Relaxed structures: Al

One point defect at a time was put into pure Al: Al vacancy (site 1 of 2); Al vacancy (site 2 of 2). The perfect cell has 36 atoms. Its lattice was held, and the atoms relaxed.

A neutral Al vacancy (site 1 of 2) in Al (P63/mmc), 36-atom cell, relaxed in r2SCAN (VASP):
{"group": "P-3m1", "cell": {"a": 8.454, "c": 9.262}, "sites": [["Al", "1b", 0, 0, 0.5], ["Al", "2d", "1/3", "2/3", 0.0001], ["Al", "2d", "1/3", "2/3", 0.5005], ["Al", "6g", 0, 0.3306, 0], ["Al", "6h", 0, 0.3328, 0.5], ["Al", "6i", 0.1104, 0.2208, 0.2461], ["Al", "6i", 0.1111, 0.5556, 0.2509], ["Al", "6i", 0.2222, 0.4444, 0.7501]]}

A neutral Al vacancy (site 1 of 2) in Al (P63/mmc), 36-atom cell, relaxed in PBEsol (VASP):
{"group": "P-3m1", "cell": {"a": 8.502, "c": 9.342}, "sites": [["Al", "1b", 0, 0, 0.5], ["Al", "2d", "1/3", "2/3", 0], ["Al", "2d", "1/3", "2/3", 0.5001], ["Al", "6g", 0, 0.3299, 0], ["Al", "6h", 0, 0.3325, 0.5], ["Al", "6i", 0.1101, 0.2203, 0.2452], ["Al", "6i", 0.111, 0.5555, 0.2507], ["Al", "6i", 0.2223, 0.4446, 0.7501]]}

A neutral Al vacancy (site 2 of 2) in Al (P63/mmc), 36-atom cell, relaxed in r2SCAN (VASP):
{"group": "P-6m2", "cell": {"a": 8.454, "c": 9.262}, "sites": [["Al", "1c", "1/3", "2/3", 0], ["Al", "1e", "2/3", "1/3", 0], ["Al", "3k", 0.1111, 0.2223, 0.5], ["Al", "3k", 0.1115, 0.5557, 0.5], ["Al", "3k", 0.4429, 0.2214, 0.5], ["Al", "6l", 0.3328, 0.0017, 0], ["Al", "6n", 0.22, 0.11, 0.246], ["Al", "6n", 0.222, 0.444, 0.2488], ["Al", "6n", 0.5556, 0.1113, 0.2509]]}

A neutral Al vacancy (site 2 of 2) in Al (P63/mmc), 36-atom cell, relaxed in PBEsol (VASP):
{"group": "P-6m2", "cell": {"a": 8.502, "c": 9.342}, "sites": [["Al", "1c", "1/3", "2/3", 0], ["Al", "1e", "2/3", "1/3", 0], ["Al", "3k", 0.1111, 0.2222, 0.5], ["Al", "3k", 0.1112, 0.5556, 0.5], ["Al", "3k", 0.4427, 0.2213, 0.5], ["Al", "6l", 0.3321, 0.0014, 0], ["Al", "6n", 0.2194, 0.1097, 0.245], ["Al", "6n", 0.2221, 0.4441, 0.2488], ["Al", "6n", 0.5556, 0.1112, 0.2507]]}
